Monoclinic CoRuAg16 from first principles

This crystal was built from CoCu8 (I4/mmm) by replacing 50% of the Co by Ru in an ordered pattern, then replacing Cu by Ag.

The geometry is from PBEsol (our DFT code, 420 eV cutoff) under symmetry constraints. Single-point runs followed with the hybrid HSE06 (our DFT code) and r2SCAN (VASP). Values from the machine-learned potential MACE-MPA-0 follow a separate relaxation.

Computing times, on virtual CPUs of a shared AMD EPYC server
Method | k-points | One run
PBEsol (our DFT code) | 6×6×5 | 4.2 min on 4 CPUs
r2SCAN (VASP) | 6×6×5 | not given
HSE06 (our DFT code) | 6×6×5 | 6.5 min on 16 CPUs
HSE12s (our DFT code) | 6×6×5 | 11 min on 16 CPUs
MACE-MPA-0 | n/a | under 1 s on 1 CPU
PBEsol+DMFT (w2dynamics) | 6×6×6 | not given
One run is the wall time to compute the 18-atom cell from scratch, at fixed geometry with those k-points, plus any analysis of its bands, orbitals and charges, which differs between methods. DMFT's k-points and times are for primitive cells, which can have fewer atoms, and one run covers its bands and all the iterations of its loop.

HSE06 tends to make a metal's bands too wide and its moments too large, so a GGA is often nearer to measurement. The density of states is a broadened average over interpolated bands, and can be 20% or more from the value at the Fermi level itself. The spins were started parallel, and another order may lie lower.

Monoclinic, C2/m (No. 12), with a = 9.400 Å, b = 8.495 Å, c = 8.080 Å, β = 115.5°
Ru 2a (0, 0, 0)
Co 2c (0, 0, 1/2)
Ag 8j (0.336, 0.336, 0.169), 8j (0.163, 0.164, 0.333), 4i (0.331, 0, 0.166), 4i (0.329, 0, 0.664), 4g (0, 0.331, 0), 4h (0, 0.329, 1/2)

Property | Method and value
Formation energy (eV/atom) | MACE-MPA-0 gives 0.189
Spin moment per atom (μB) | HSE06 gives 0.21, r2SCAN gives 0.19
Volume per atom (Å³) | MACE-MPA-0 gives 17.42
Bulk modulus (GPa) | MACE-MPA-0 gives 92
Density of states within 0.4 eV of E_F (states/eV per atom) | HSE06 gives 0.26, r2SCAN gives 0.35

Dynamical mean-field theory (PBEsol+DMFT in w2dynamics; U = 7.3 eV and J = 0.88 eV on Co d; U = 4.7 eV and J = 0.62 eV on Ru d) describes the paramagnet at 600 K. Such results depend on U and J. The paramagnet is a metal whose quasiparticles are damped, so its mass enhancement is rough. It has a mass enhancement of 1.3 and unscreened d moments of up to 1.9 μB.

At 0 K, MACE-MPA-0 finds no imaginary vibration in a supercell of 72 atoms. In PBEsol it is unstable against its elements.